Relaxed structures: Ag2GeS3

Films of Ag2GeS3 with (010) faces were cut to different thicknesses. Each has the bulk's composition, and bare surfaces. The in-plane lattice was held at the bulk's, and all atoms relaxed.

The (010) surface of Ag2GeS3 (Cmc21), 3.5 Å film, relaxed in PBE (GPAW):
12
Lattice="11.9704 0 0 0 6.5429 0 0 0 14.5013" pbc="T T F"
S 1.86 5.565 6.288
S 10.11 5.565 6.288
S 5.985 5.236 6.718
Ge 0 0.01 6.85
Ag 3.922 0.046 7.189
Ag 8.048 0.046 7.189
Ag 2.063 3.318 7.312
Ag 9.907 3.318 7.312
Ge 5.985 3.282 7.651
S 0 1.964 7.783
S 4.125 2.294 8.213
S 7.845 2.294 8.213

The (010) surface of Ag2GeS3 (Cmc21), 7.0 Å film, relaxed in PBE (GPAW):
24
Lattice="11.9704 0 0 0 6.5429 0 0 0 18.0248" pbc="T T F"
S 1.84 5.946 6.737
S 10.13 5.946 6.737
S 5.985 5.369 6.865
Ge 5.985 3.261 7.224
S 4.142 2.077 7.313
S 7.829 2.077 7.313
Ag 2.179 3.581 7.311
Ag 9.792 3.581 7.311
Ge 0 6.401 7.864
S 0 2.301 7.992
Ag 3.863 6.013 8.252
Ag 8.108 6.013 8.252
Ag 3.863 2.742 9.773
Ag 8.108 2.742 9.773
S 0 5.573 10.033
Ge 0 3.13 10.161
Ag 2.179 0.31 10.714
Ag 9.792 0.31 10.714
S 4.142 5.349 10.711
S 7.829 5.349 10.711
Ge 5.985 6.532 10.8
S 5.985 2.097 11.16
S 1.84 2.674 11.288
S 10.13 2.674 11.288

The (010) surface of Ag2GeS3 (Cmc21), 10.6 Å film, relaxed in PBE (GPAW):
36
Lattice="11.9704 0 0 0 6.5429 0 0 0 21.5483" pbc="T T F"
S 5.985 5.278 6.429
S 1.803 5.892 6.655
S 10.167 5.892 6.655
Ge 5.985 3.311 7.293
Ag 2.162 3.564 7.319
Ag 9.808 3.564 7.319
S 4.157 2.156 7.644
S 7.813 2.156 7.644
Ge 0 6.326 7.842
Ag 4.016 6.071 7.855
Ag 7.955 6.071 7.855
S 0 2.227 7.991
Ag 4.059 3.208 9.986
Ag 7.911 3.208 9.986
S 0 5.428 10.025
Ge 0 3.044 10.151
S 4.104 5.727 10.379
S 7.866 5.727 10.379
S 1.881 2.455 11.169
S 10.089 2.455 11.169
Ge 5.985 6.316 11.398
S 5.985 2.156 11.523
Ag 1.926 6.479 11.562
Ag 10.044 6.479 11.562
S 5.985 5.499 13.558
Ag 1.97 2.799 13.693
Ag 10.001 2.799 13.693
Ge 5.985 3.054 13.706
S 1.828 5.427 13.904
S 10.142 5.427 13.904
Ag 3.823 0.293 14.229
Ag 8.147 0.293 14.229
Ge 0 0.04 14.256
S 4.182 2.62 14.894
S 7.788 2.62 14.894
S 0 2.006 15.119
